Relaxed structures: Co2Ni2SiGe

The amount of Pt in Co2Ni2SiGe was varied, by putting it in place of one Ni atom (next to 5 Co, 2 Ge, 3 Ni and 3 Si) in cells of 24 and 12 atoms. In each cell the atoms and the lattice relaxed.

Co2Ni2SiGe (Pm), spin-polarized, relaxed in r2SCAN (doubtful):
{"group": "Pm", "cell": {"a": 4.982, "b": 3.763, "c": 7.089, "beta": 90.16}, "sites": [["Co", "1a", 0.5412, 0, 0.7164], ["Co", "1a", 0.6827, 0, 0.0609], ["Co", "1b", 0.3325, 0.5, 0.9376], ["Co", "1b", 0.4693, 0.5, 0.2859], ["Ge", "1a", 0.2112, 0, 0.1078], ["Ge", "1b", 0.2878, 0.5, 0.6097], ["Ni", "1a", 0.0328, 0, 0.786], ["Ni", "1a", 0.1694, 0, 0.4357], ["Ni", "1b", 0.8167, 0.5, 0.5633], ["Ni", "1b", 0.9571, 0.5, 0.2164], ["Si", "1a", 0.7108, 0, 0.3888], ["Si", "1b", 0.7886, 0.5, 0.8916]]}

Pt substituting for Ni (next to 5 Co, 2 Ge, 3 Ni and 3 Si) in Co2Ni2SiGe (Pm), 12.5% Pt, spin-polarized, relaxed in PBE:
24
Lattice="5.1514 -3.7689 -0.019 -5.1514 -3.7689 0.019 0.0268 -3.7689 -7.1712" pbc="T T T"
Co -1.754 -9.422 -6.677
Co -1.761 -5.653 -6.726
Si 1.141 -9.422 -6.385
Si 1.174 -5.653 -6.335
Ni -0.163 -7.539 -5.673
Ni -0.163 -3.768 -5.673
Co -2.799 -7.541 -5.073
Co 2.353 -7.534 -5.092
Ge -1.476 -5.653 -4.405
Ge 3.686 -5.653 -4.391
Ni -4.218 -5.653 -4.062
Ni 0.897 -5.653 -4.044
Ni -0.803 -7.519 -3.125
Ni -0.803 -3.788 -3.125
Si 1.54 -7.519 -2.807
Si 1.54 -3.788 -2.807
Co -2.361 -5.653 -2.121
Co 2.735 -5.653 -2.127
Ni 0.257 -5.653 -1.52
Pt 0.24 -1.884 -1.5
Ge -1.162 -3.831 -0.761
Ge 3.99 -3.707 -0.78
Co 1.692 -3.798 -0.434
Co -3.46 -3.74 -0.415

Pt substituting for Ni (next to 5 Co, 2 Ge, 3 Ni and 3 Si) in Co2Ni2SiGe (Pm), 25% Pt, spin-polarized, relaxed in PBE:
12
Lattice="0 -3.7836 0 5.2375 0 -0.0244 -0.0344 0 7.1818" pbc="T T T"
Co 3.412 -1.892 0.452
Si 1.19 -1.892 0.84
Ni 5.054 0 1.466
Co 2.37 0 2.097
Ge 3.74 -1.892 2.748
Ni 0.897 -1.892 3.103
Ni 4.385 0 4.018
Si 1.536 0 4.351
Co 2.77 -1.892 5.008
Pt 0.209 -1.892 5.692
Ge 3.957 0 6.407
Co 1.698 0 6.762

Pt substituting for Ni (next to 5 Co, 2 Ge, 3 Ni and 3 Si) in Co2Ni2SiGe (Pm), 25% Pt, spin-polarized, relaxed in r2SCAN (doubtful):
12
Lattice="0 -3.8053 0 5.166 0 -0.0334 -0.0466 0 7.1023" pbc="T T T"
Co 3.406 -1.903 0.44
Si 1.164 -1.903 0.812
Ni 5.018 0 1.473
Co 2.381 0 2.034
Ge 3.732 -1.903 2.719
Ni 0.93 -1.903 3.061
Ni 4.247 0 3.969
Si 1.454 0 4.285
Co 2.69 -1.903 4.983
Pt 0.161 -1.903 5.606
Ge 3.901 0 6.348
Co 1.634 0 6.682
